Computed properties of In6Al2N4AsP3 (Cm)

In6Al2N4AsP3 was derived from Ga3AlN2As2 (Pm; itself made from GaN by substitution) by replacing Ga by In, then replacing 75% of the As by P in an ordered pattern.

We optimised the atoms and lattice with plane-wave r2SCAN in VASP, keeping the symmetry. For comparison we relaxed it with PBEsol (VASP) and the machine-learned potential PET-OMat-S.

Computing times, on virtual CPUs of a shared Intel Xeon server
Method | k-points | One run
r2SCAN (VASP) | 6×6×6 | 5.2 min on 16 CPUs
PBEsol (VASP) | 6×6×6 | 3.9 min on 12 CPUs
PET-OMat-S | n/a | under 1 s on 1 CPU
One run is the wall time to compute the 16-atom cell from scratch, at fixed geometry with those k-points, plus any analysis of its bands, orbitals and charges, which differs between methods.

The formation energy's elemental references include orthorhombic P.

Monoclinic, Cm (No. 8), with a = 12.383 Å, b = 7.502 Å, c = 8.946 Å, β = 125.6°
N 2a (0.7214, 0, 0.287), 2a (0.2290, 0, 0.310), 4b (0.3603, 0.257, 0.612)
Al 4b (0.2153, 0.257, 0.353)
In 2a (0.3568, 0, 0.220), 2a (0.8467, 0, 0.196), 2a (0.8240, 0, 0.697), 2a (0.3201, 0, 0.671), 4b (0.0506, 0.245, 0.652)
P 4b (0.0152, 0.246, 0.343), 2a (0.7011, 0, 0.841)
As 2a (0.2181, 0, 0.857)

Al has 3 N at 1.93 to 1.99 and 1 P at 2.43 Å.

Property | Method and value
Formation energy (eV/atom) | r2SCAN gives −0.219, PBEsol gives −0.101, PET-OMat-S gives −0.091
Volume per atom (Å³) | r2SCAN gives 21.11, PBEsol gives 20.96, PET-OMat-S gives 21.75
Bulk modulus (GPa) | PET-OMat-S gives 63

It has no band gap in r2SCAN.

At 0 K, PET-OMat-S finds no imaginary vibration at the zone centre.